Tetragonal CaCrS2 from first principles

CaCrS2 was modelled from BaCrS2 (Pmmn) by replacing Ba by Ca.

PBEsol: plane-wave DFT (VASP), gave the structure
PET-OMat-S: machine-learned potential, relaxed for itself
r2SCAN: meta-GGA DFT (VASP), relaxed for itself

Computing times, on virtual CPUs of a shared AMD EPYC server
Method | k-points | One run
PBEsol (VASP) | 8×8×4 | not given
r2SCAN (VASP) | 8×8×4 | not given
PET-OMat-S | n/a | under 1 s on 1 CPU
PBEsol+DMFT (w2dynamics) | 8×8×4 | 8.6 min on 8 CPUs
One run is the wall time to compute the 8-atom cell from scratch, at fixed geometry with those k-points, plus any analysis of its bands, orbitals and charges, which differs between methods. DMFT's k-points and times are for primitive cells, which can have fewer atoms, and one run covers its bands and all the iterations of its loop.

A machine-learned potential finds that this structure, once disturbed, distorts and gains at least 69 meV per atom. The formation energy's elemental references include the S8 molecule. The anisotropy is the energy with the spins across an axis, as a mean over such directions, less that with them along it. Here that axis is the crystal's main axis of symmetry. It is the spin-orbit part alone, with no dipolar or shape energy, for a perfectly ordered crystal at 0 K, from the magnetic force theorem on a finer k-mesh than the one listed (in the first method, 15×15×8). In tests on 17 metals, PBEsol gave the measured sign for 16, but came within a factor of two for only 10. A semiconductor whose gap it closes can get the wrong sign, as MnTe did. The spins were started parallel, and another order may lie lower.

The crystal is tetragonal (P4/nmm). Its primitive cell in POSCAR format:
CaCrS2
1.0
4.3648 0 0
0 4.3648 0
0 0 8.4693
S Cr Ca
4 2 2
Direct
0.5 0.5 0
0 0 0
0.5 0 0.3617
0 0.5 0.6383
0.5 0 0.0891
0 0.5 0.9109
0 0.5 0.3174
0.5 0 0.6826

Property | Method and value
Formation energy (eV/atom) | PBEsol gives −1.120, PET-OMat-S gives −1.110, r2SCAN gives −1.423
Spin moment per atom (μB) | PBEsol gives 0.91, r2SCAN gives 1.00
Volume per atom (Å³) | PBEsol gives 20.17, PET-OMat-S gives 21.63, r2SCAN gives 21.79
Magnetocrystalline anisotropy (positive for an easy axis), in meV/atom | PBEsol gives 0.040

It has no band gap in PBEsol, and the states at the Fermi level are mainly Cr d. Dynamical mean-field theory (PBEsol+DMFT in w2dynamics; U = 4.5 eV and J = 0.7 eV on Cr d; a static U of 3 eV on S p) describes the paramagnet at 600 K. Such results depend on U and J, and some true Mott insulators stay metals. The paramagnet is a bad metal, in which d electrons of Cr scatter too strongly to form quasiparticles, so it has no mass enhancement. It has unscreened d moments of up to 3.6 μB.

At 0 K, PET-OMat-S finds it unstable against strain.